Relaxed structures: HfIr3

In HfIr3, one Hf atom in 8 was replaced by Ti or Y. All runs used one cell of 32 atoms, in which the atoms and the lattice relaxed.

Ti substituting for Hf in HfIr3 (Pm-3m), 1 in 8, relaxed in r2SCAN (VASP):
{"group": "Pm-3m", "cell": {"a": 7.865}, "sites": [["Hf", "1b", 0.5, 0.5, 0.5], ["Hf", "3c", 0, 0.5, 0.5], ["Hf", "3d", 0, 0, 0.5], ["Ir", "12i", 0, 0.2469, 0.2469], ["Ir", "12j", 0.2496, 0.2496, 0.5], ["Ti", "1a", 0, 0, 0]]}

Ti substituting for Hf in HfIr3 (Pm-3m), 1 in 8, relaxed in PBE (VASP):
{"group": "Pm-3m", "cell": {"a": 7.907}, "sites": [["Hf", "1b", 0.5, 0.5, 0.5], ["Hf", "3c", 0, 0.5, 0.5], ["Hf", "3d", 0, 0, 0.5], ["Ir", "12i", 0, 0.2467, 0.2467], ["Ir", "12j", 0.2497, 0.2497, 0.5], ["Ti", "1a", 0, 0, 0]]}

Y substituting for Hf in HfIr3 (Pm-3m), 1 in 8, relaxed in r2SCAN (VASP):
{"group": "Pm-3m", "cell": {"a": 7.908}, "sites": [["Hf", "1b", 0.5, 0.5, 0.5], ["Hf", "3c", 0, 0.5, 0.5], ["Hf", "3d", 0, 0, 0.5], ["Ir", "12i", 0, 0.2543, 0.2543], ["Ir", "12j", 0.2504, 0.2504, 0.5], ["Y", "1a", 0, 0, 0]]}

Y substituting for Hf in HfIr3 (Pm-3m), 1 in 8, relaxed in PBE (VASP):
{"group": "Pm-3m", "cell": {"a": 7.95}, "sites": [["Hf", "1b", 0.5, 0.5, 0.5], ["Hf", "3c", 0, 0.5, 0.5], ["Hf", "3d", 0, 0, 0.5], ["Ir", "12i", 0, 0.2542, 0.2542], ["Ir", "12j", 0.2504, 0.2504, 0.5], ["Y", "1a", 0, 0, 0]]}
